Relaxed structures: Ba2UCu2S5

One point defect at a time was put into Ba2UCu2S5: Cu-on-S antisite (site 1 of 3); S vacancy (site 3 of 3); Cu vacancy. The perfect cell has 30 atoms. In each cell the atoms and the lattice relaxed.

A neutral Cu-on-S antisite (site 1 of 3) in Ba2UCu2S5 (C2/m), 30-atom cell, spin-polarized, relaxed in PBEsol:
{"group": "C2/m", "cell": {"a": 13.496, "b": 11.945, "c": 9.107, "beta": 115.52}, "sites": [["Ba", "4i", 0.1746, 0, 0.6996], ["Ba", "8j", 0.1835, 0.3306, 0.7081], ["Cu", "2d", 0, 0.5, 0.5], ["Cu", "4i", 0.0588, 0.5, 0.2915], ["Cu", "8j", 0.0535, 0.1663, 0.2962], ["S", "4h", 0, 0.1715, 0.5], ["S", "4i", 0.1104, 0.5, 0.9258], ["S", "4i", 0.1449, 0, 0.3102], ["S", "8j", 0.1123, 0.1667, 0.9338], ["S", "8j", 0.1448, 0.3342, 0.3138], ["U", "2a", 0, 0, 0], ["U", "4g", 0, 0.3328, 0]]}

A neutral S vacancy (site 3 of 3) in Ba2UCu2S5 (C2/m), 30-atom cell, spin-polarized, relaxed in PBEsol:
29
Lattice="-6.7048 5.992 -0.0222 6.7048 5.992 0.0222 3.9918 0 -8.2125" pbc="T T T"
U 4.064 4.017 -8.169
U -2.641 5.969 -8.192
U 3.998 7.989 -8.194
S 2.247 5.975 -7.682
S 2.247 10.003 -7.682
Cu 3.217 1.997 -6.216
Cu 3.525 5.993 -5.762
Ba 0.409 7.989 -5.761
Cu 3.525 9.985 -5.762
Ba 0.41 4 -5.721
S -2.043 6.002 -5.663
Ba 7.115 5.987 -5.699
S 4.662 3.985 -5.64
S 4.697 7.989 -5.643
S 2.033 1.997 -4.158
S 1.982 5.997 -4.097
S 1.982 9.981 -4.097
S -0.704 3.975 -2.489
Ba 3.587 3.99 -2.465
Ba -3.118 5.997 -2.487
S 6.001 6.011 -2.467
S -0.69 7.989 -2.53
Ba 3.541 7.989 -2.481
Cu 0.503 1.997 -2.441
Cu 0.481 5.986 -2.402
Cu 0.481 9.993 -2.402
S 1.814 1.997 -0.534
S 1.804 6.011 -0.5
S 1.804 9.968 -0.5

A neutral Cu vacancy in Ba2UCu2S5 (C2/m), 30-atom cell, spin-polarized, relaxed in PBEsol:
29
Lattice="-6.6899 6.0333 0.0008 6.6899 6.0333 -0.0008 4.0111 0 -8.2327" pbc="T T T"
S 2.292 6.033 -7.762
S 2.279 2.006 -7.72
S 2.279 10.06 -7.72
Cu 3.537 2.016 -5.802
Cu 3.459 6.033 -5.774
Ba 7.12 6.033 -5.783
Cu 3.537 10.05 -5.802
Ba 0.454 4.021 -5.71
S 4.689 4.03 -5.731
S -1.979 6.033 -5.7
Ba 0.454 8.045 -5.71
S 4.689 8.036 -5.731
S 2.024 1.982 -4.111
S 1.969 6.033 -4.104
S 2.024 10.085 -4.111
S -0.71 3.907 -2.518
Ba 3.512 4.055 -2.463
Ba -3.024 6.033 -2.504
S 5.988 6.033 -2.524
Ba 3.512 8.012 -2.463
S -0.71 8.16 -2.518
Cu 0.489 1.968 -2.433
Cu 0.489 10.099 -2.433
S 1.757 1.991 -0.509
S 1.744 6.033 -0.479
S 1.757 10.076 -0.509
U 0.016 4.026 -0.04
U -6.684 6.033 0.002
U 0.016 8.041 -0.04
